Relaxed structures: Ga4BN4As

Hydrostatic pressure was applied to Ga4BN4As. The atoms and the lattice relaxed at each pressure.

Ga4BN4As (R3m), unstable to distortion according to a learned potential, relaxed in r2SCAN+rVV10 (VASP):
{"group": "R3m", "cell": {"a": 3.012, "c": 47.94}, "sites": [["As", "3a", 0, 0, 0.5755], ["B", "3a", 0, 0, 0.0073], ["Ga", "3a", 0, 0, 0.1701], ["Ga", "3a", 0, 0, 0.3918], ["Ga", "3a", 0, 0, 0.6268], ["Ga", "3a", 0, 0, 0.7807], ["N", "3a", 0, 0, 0.1296], ["N", "3a", 0, 0, 0.3514], ["N", "3a", 0, 0, 0.7408], ["N", "3a", 0, 0, 0.9761]]}

Ga4BN4As (R3m), unstable to distortion according to a learned potential, relaxed in rev-vdW-DF2 (VASP):
{"group": "R3m", "cell": {"a": 3.032, "c": 48.004}, "sites": [["As", "3a", 0, 0, 0.4252], ["B", "3a", 0, 0, 0.9927], ["Ga", "3a", 0, 0, 0.219], ["Ga", "3a", 0, 0, 0.3735], ["Ga", "3a", 0, 0, 0.6082], ["Ga", "3a", 0, 0, 0.8293], ["N", "3a", 0, 0, 0.0241], ["N", "3a", 0, 0, 0.2591], ["N", "3a", 0, 0, 0.6487], ["N", "3a", 0, 0, 0.8702]]}

Ga4BN4As (R3m), at 1 GPa, relaxed in r2SCAN+rVV10 (VASP):
{"group": "R3m", "cell": {"a": 3.005, "c": 47.602}, "sites": [["As", "3a", 0, 0, 0.4253], ["B", "3a", 0, 0, 0.9928], ["Ga", "3a", 0, 0, 0.2189], ["Ga", "3a", 0, 0, 0.3738], ["Ga", "3a", 0, 0, 0.6081], ["Ga", "3a", 0, 0, 0.8291], ["N", "3a", 0, 0, 0.0243], ["N", "3a", 0, 0, 0.259], ["N", "3a", 0, 0, 0.6487], ["N", "3a", 0, 0, 0.8699]]}

Ga4BN4As (R3m), at 1 GPa, relaxed in rev-vdW-DF2 (VASP):
{"group": "R3m", "cell": {"a": 3.025, "c": 47.566}, "sites": [["As", "3a", 0, 0, 0.4263], ["B", "3a", 0, 0, 0.993], ["Ga", "3a", 0, 0, 0.2185], ["Ga", "3a", 0, 0, 0.3742], ["Ga", "3a", 0, 0, 0.608], ["Ga", "3a", 0, 0, 0.8282], ["N", "3a", 0, 0, 0.0246], ["N", "3a", 0, 0, 0.2589], ["N", "3a", 0, 0, 0.6489], ["N", "3a", 0, 0, 0.8695]]}

Ga4BN4As (R3m), at 2 GPa, relaxed in r2SCAN+rVV10 (VASP):
{"group": "R3m", "cell": {"a": 2.998, "c": 47.184}, "sites": [["As", "3a", 0, 0, 0.4264], ["B", "3a", 0, 0, 0.9931], ["Ga", "3a", 0, 0, 0.2183], ["Ga", "3a", 0, 0, 0.3745], ["Ga", "3a", 0, 0, 0.608], ["Ga", "3a", 0, 0, 0.8281], ["N", "3a", 0, 0, 0.0248], ["N", "3a", 0, 0, 0.2587], ["N", "3a", 0, 0, 0.6489], ["N", "3a", 0, 0, 0.8692]]}

Ga4BN4As (R3m), at 2 GPa, relaxed in rev-vdW-DF2 (VASP):
{"group": "R3m", "cell": {"a": 3.017, "c": 47.18}, "sites": [["As", "3a", 0, 0, 0.5728], ["B", "3a", 0, 0, 0.0068], ["Ga", "3a", 0, 0, 0.1727], ["Ga", "3a", 0, 0, 0.3921], ["Ga", "3a", 0, 0, 0.6252], ["Ga", "3a", 0, 0, 0.782], ["N", "3a", 0, 0, 0.1312], ["N", "3a", 0, 0, 0.3509], ["N", "3a", 0, 0, 0.7414], ["N", "3a", 0, 0, 0.975]]}

Ga4BN4As (R3m), at 4 GPa, relaxed in r2SCAN+rVV10 (VASP):
{"group": "R3m", "cell": {"a": 2.985, "c": 46.558}, "sites": [["As", "3a", 0, 0, 0.4279], ["B", "3a", 0, 0, 0.9935], ["Ga", "3a", 0, 0, 0.2174], ["Ga", "3a", 0, 0, 0.3755], ["Ga", "3a", 0, 0, 0.6079], ["Ga", "3a", 0, 0, 0.8266], ["N", "3a", 0, 0, 0.0256], ["N", "3a", 0, 0, 0.2583], ["N", "3a", 0, 0, 0.6492], ["N", "3a", 0, 0, 0.8681]]}

Ga4BN4As (R3m), at 4 GPa, relaxed in rev-vdW-DF2 (VASP):
{"group": "R3m", "cell": {"a": 3.003, "c": 46.579}, "sites": [["As", "3a", 0, 0, 0.5713], ["B", "3a", 0, 0, 0.0064], ["Ga", "3a", 0, 0, 0.1741], ["Ga", "3a", 0, 0, 0.3922], ["Ga", "3a", 0, 0, 0.6242], ["Ga", "3a", 0, 0, 0.7828], ["N", "3a", 0, 0, 0.1322], ["N", "3a", 0, 0, 0.3506], ["N", "3a", 0, 0, 0.7418], ["N", "3a", 0, 0, 0.9743]]}
